Relaxed structures: Sr3CaZn2

In Sr3CaZn2, every Zn atom was replaced by Li, Cu or Ga. Each began in the structure of Sr3CaZn2, and the atoms and the lattice relaxed within its symmetry.

Sr3CaZn2 (P4/mmm), relaxed in LDA (VASP):
{"group": "P4/mmm", "cell": {"a": 3.795, "c": 13.292}, "sites": [["Ca", "1d", 0.5, 0.5, 0.5], ["Sr", "1a", 0, 0, 0], ["Sr", "2g", 0, 0, 0.2775], ["Zn", "2h", 0.5, 0.5, 0.1432]]}

Sr3CaZn2 (P4/mmm), relaxed in BEEF-vdW (VASP):
{"group": "P4/mmm", "cell": {"a": 3.988, "c": 13.839}, "sites": [["Ca", "1d", 0.5, 0.5, 0.5], ["Sr", "1a", 0, 0, 0], ["Sr", "2g", 0, 0, 0.2798], ["Zn", "2h", 0.5, 0.5, 0.1444]]}

Sr3CaZn2 (P4/mmm), relaxed in r2SCAN+D4 (our DFT code):
{"group": "P4/mmm", "cell": {"a": 3.92, "c": 13.802}, "sites": [["Ca", "1d", 0.5, 0.5, 0.5], ["Sr", "1a", 0, 0, 0], ["Sr", "2g", 0, 0, 0.2745], ["Zn", "2h", 0.5, 0.5, 0.1422]]}

Sr3CaZn2 (P4/mmm), relaxed in HSE06 (our DFT code):
{"group": "P4/mmm", "cell": {"a": 3.96, "c": 14.06}, "sites": [["Ca", "1d", 0.5, 0.5, 0.5], ["Sr", "1a", 0, 0, 0], ["Sr", "2g", 0, 0, 0.2772], ["Zn", "2h", 0.5, 0.5, 0.144]]}

Sr3CaZn2 (P4/mmm), relaxed in WC (SIESTA):
{"group": "P4/mmm", "cell": {"a": 3.85, "c": 13.296}, "sites": [["Ca", "1d", 0.5, 0.5, 0.5], ["Sr", "1a", 0, 0, 0], ["Sr", "2g", 0, 0, 0.2806], ["Zn", "2h", 0.5, 0.5, 0.1447]]}

Sr3CaLi2 (P4/mmm), relaxed in PBEsol (our DFT code):
{"group": "P4/mmm", "cell": {"a": 4.129, "c": 14.053}, "sites": [["Ca", "1d", 0.5, 0.5, 0.5], ["Li", "2h", 0.5, 0.5, 0.1528], ["Sr", "1a", 0, 0, 0], ["Sr", "2g", 0, 0, 0.3027]]}

Sr3CaLi2 (P4/mmm), relaxed in LDA (VASP):
{"group": "P4/mmm", "cell": {"a": 4.039, "c": 13.845}, "sites": [["Ca", "1d", 0.5, 0.5, 0.5], ["Li", "2h", 0.5, 0.5, 0.1528], ["Sr", "1a", 0, 0, 0], ["Sr", "2g", 0, 0, 0.3028]]}

Sr3CaLi2 (P4/mmm), relaxed in BEEF-vdW (VASP):
{"group": "P4/mmm", "cell": {"a": 4.194, "c": 14.287}, "sites": [["Ca", "1d", 0.5, 0.5, 0.5], ["Li", "2h", 0.5, 0.5, 0.1503], ["Sr", "1a", 0, 0, 0], ["Sr", "2g", 0, 0, 0.2995]]}

Sr3CaLi2 (P4/mmm), relaxed in r2SCAN+D4 (our DFT code):
{"group": "P4/mmm", "cell": {"a": 4.208, "c": 14.334}, "sites": [["Ca", "1d", 0.5, 0.5, 0.5], ["Li", "2h", 0.5, 0.5, 0.1527], ["Sr", "1a", 0, 0, 0], ["Sr", "2g", 0, 0, 0.3018]]}

Sr3CaLi2 (P4/mmm), relaxed in HSE06 (our DFT code):
{"group": "P4/mmm", "cell": {"a": 4.299, "c": 13.986}, "sites": [["Ca", "1d", 0.5, 0.5, 0.5], ["Li", "2h", 0.5, 0.5, 0.1536], ["Sr", "1a", 0, 0, 0], ["Sr", "2g", 0, 0, 0.303]]}

Sr3CaLi2 (P4/mmm), relaxed in WC (SIESTA):
{"group": "P4/mmm", "cell": {"a": 4.155, "c": 13.461}, "sites": [["Ca", "1d", 0.5, 0.5, 0.5], ["Li", "2h", 0.5, 0.5, 0.1545], ["Sr", "1a", 0, 0, 0], ["Sr", "2g", 0, 0, 0.3066]]}

Sr3CaCu2 (P4/mmm), relaxed in PBEsol (our DFT code):
{"group": "P4/mmm", "cell": {"a": 3.745, "c": 13.535}, "sites": [["Ca", "1d", 0.5, 0.5, 0.5], ["Cu", "2h", 0.5, 0.5, 0.1381], ["Sr", "1a", 0, 0, 0], ["Sr", "2g", 0, 0, 0.2695]]}

Sr3CaCu2 (P4/mmm), relaxed in LDA (VASP):
{"group": "P4/mmm", "cell": {"a": 3.677, "c": 13.293}, "sites": [["Ca", "1d", 0.5, 0.5, 0.5], ["Cu", "2h", 0.5, 0.5, 0.1388], ["Sr", "1a", 0, 0, 0], ["Sr", "2g", 0, 0, 0.2698]]}

Sr3CaCu2 (P4/mmm), relaxed in BEEF-vdW (VASP):
{"group": "P4/mmm", "cell": {"a": 3.868, "c": 13.868}, "sites": [["Ca", "1d", 0.5, 0.5, 0.5], ["Cu", "2h", 0.5, 0.5, 0.14], ["Sr", "1a", 0, 0, 0], ["Sr", "2g", 0, 0, 0.2737]]}

Sr3CaCu2 (P4/mmm), relaxed in r2SCAN+D4 (our DFT code):
{"group": "P4/mmm", "cell": {"a": 3.796, "c": 13.776}, "sites": [["Ca", "1d", 0.5, 0.5, 0.5], ["Cu", "2h", 0.5, 0.5, 0.1369], ["Sr", "1a", 0, 0, 0], ["Sr", "2g", 0, 0, 0.2677]]}

Sr3CaCu2 (P4/mmm), relaxed in HSE06 (our DFT code):
{"group": "P4/mmm", "cell": {"a": 3.895, "c": 13.924}, "sites": [["Ca", "1d", 0.5, 0.5, 0.5], ["Cu", "2h", 0.5, 0.5, 0.1387], ["Sr", "1a", 0, 0, 0], ["Sr", "2g", 0, 0, 0.2717]]}

Sr3CaCu2 (P4/mmm), relaxed in WC (SIESTA):
{"group": "P4/mmm", "cell": {"a": 3.747, "c": 13.441}, "sites": [["Ca", "1d", 0.5, 0.5, 0.5], ["Cu", "2h", 0.5, 0.5, 0.138], ["Sr", "1a", 0, 0, 0], ["Sr", "2g", 0, 0, 0.2722]]}

Sr3CaGa2 (P4/mmm), relaxed in PBEsol (our DFT code):
{"group": "P4/mmm", "cell": {"a": 3.885, "c": 13.416}, "sites": [["Ca", "1d", 0.5, 0.5, 0.5], ["Ga", "2h", 0.5, 0.5, 0.1435], ["Sr", "1a", 0, 0, 0], ["Sr", "2g", 0, 0, 0.2763]]}

Sr3CaGa2 (P4/mmm), relaxed in LDA (VASP):
{"group": "P4/mmm", "cell": {"a": 3.829, "c": 13.11}, "sites": [["Ca", "1d", 0.5, 0.5, 0.5], ["Ga", "2h", 0.5, 0.5, 0.1436], ["Sr", "1a", 0, 0, 0], ["Sr", "2g", 0, 0, 0.2769]]}

Sr3CaGa2 (P4/mmm), relaxed in BEEF-vdW (VASP):
{"group": "P4/mmm", "cell": {"a": 3.981, "c": 13.746}, "sites": [["Ca", "1d", 0.5, 0.5, 0.5], ["Ga", "2h", 0.5, 0.5, 0.146], ["Sr", "1a", 0, 0, 0], ["Sr", "2g", 0, 0, 0.2786]]}

Sr3CaGa2 (P4/mmm), relaxed in r2SCAN+D4 (our DFT code):
{"group": "P4/mmm", "cell": {"a": 3.921, "c": 13.71}, "sites": [["Ca", "1d", 0.5, 0.5, 0.5], ["Ga", "2h", 0.5, 0.5, 0.144], ["Sr", "1a", 0, 0, 0], ["Sr", "2g", 0, 0, 0.2743]]}

Sr3CaGa2 (P4/mmm), relaxed in HSE06 (our DFT code):
{"group": "P4/mmm", "cell": {"a": 3.969, "c": 13.659}, "sites": [["Ca", "1d", 0.5, 0.5, 0.5], ["Ga", "2h", 0.5, 0.5, 0.1404], ["Sr", "1a", 0, 0, 0], ["Sr", "2g", 0, 0, 0.2726]]}

Sr3CaGa2 (P4/mmm), relaxed in WC (SIESTA):
{"group": "P4/mmm", "cell": {"a": 3.908, "c": 13.213}, "sites": [["Ca", "1d", 0.5, 0.5, 0.5], ["Ga", "2h", 0.5, 0.5, 0.1492], ["Sr", "1a", 0, 0, 0], ["Sr", "2g", 0, 0, 0.2825]]}

Sr3CaLi2 (P4/mmm), held on the lattice of Sr3CaZn2, relaxed in r2SCAN (our DFT code):
{"group": "P4/mmm", "cell": {"a": 3.932, "c": 13.851}, "sites": [["Ca", "1d", 0.5, 0.5, 0.5], ["Li", "2h", 0.5, 0.5, 0.1517], ["Sr", "1a", 0, 0, 0], ["Sr", "2g", 0, 0, 0.2988]]}

Sr3CaLi2 (P4/mmm), held on the lattice of Sr3CaZn2, relaxed in PBEsol (our DFT code):
{"group": "P4/mmm", "cell": {"a": 3.866, "c": 13.544}, "sites": [["Ca", "1d", 0.5, 0.5, 0.5], ["Li", "2h", 0.5, 0.5, 0.152], ["Sr", "1a", 0, 0, 0], ["Sr", "2g", 0, 0, 0.2999]]}

Sr3CaLi2 (P4/mmm), held on the lattice of Sr3CaZn2, relaxed in LDA (VASP):
{"group": "P4/mmm", "cell": {"a": 3.795, "c": 13.292}, "sites": [["Ca", "1d", 0.5, 0.5, 0.5], ["Li", "2h", 0.5, 0.5, 0.1524], ["Sr", "1a", 0, 0, 0], ["Sr", "2g", 0, 0, 0.3001]]}

Sr3CaLi2 (P4/mmm), held on the lattice of Sr3CaZn2, relaxed in BEEF-vdW (VASP):
{"group": "P4/mmm", "cell": {"a": 3.988, "c": 13.838}, "sites": [["Ca", "1d", 0.5, 0.5, 0.5], ["Li", "2h", 0.5, 0.5, 0.1522], ["Sr", "1a", 0, 0, 0], ["Sr", "2g", 0, 0, 0.2985]]}

Sr3CaLi2 (P4/mmm), held on the lattice of Sr3CaZn2, relaxed in r2SCAN+D4 (our DFT code):
{"group": "P4/mmm", "cell": {"a": 3.92, "c": 13.801}, "sites": [["Ca", "1d", 0.5, 0.5, 0.5], ["Li", "2h", 0.5, 0.5, 0.1517], ["Sr", "1a", 0, 0, 0], ["Sr", "2g", 0, 0, 0.2986]]}

Sr3CaLi2 (P4/mmm), held on the lattice of Sr3CaZn2, relaxed in HSE06 (our DFT code):
{"group": "P4/mmm", "cell": {"a": 3.96, "c": 14.062}, "sites": [["Ca", "1d", 0.5, 0.5, 0.5], ["Li", "2h", 0.5, 0.5, 0.1531], ["Sr", "1a", 0, 0, 0], ["Sr", "2g", 0, 0, 0.3002]]}

Sr3CaLi2 (P4/mmm), held on the lattice of Sr3CaZn2, relaxed in WC (SIESTA):
{"group": "P4/mmm", "cell": {"a": 3.85, "c": 13.299}, "sites": [["Ca", "1d", 0.5, 0.5, 0.5], ["Li", "2h", 0.5, 0.5, 0.1512], ["Sr", "1a", 0, 0, 0], ["Sr", "2g", 0, 0, 0.2999]]}
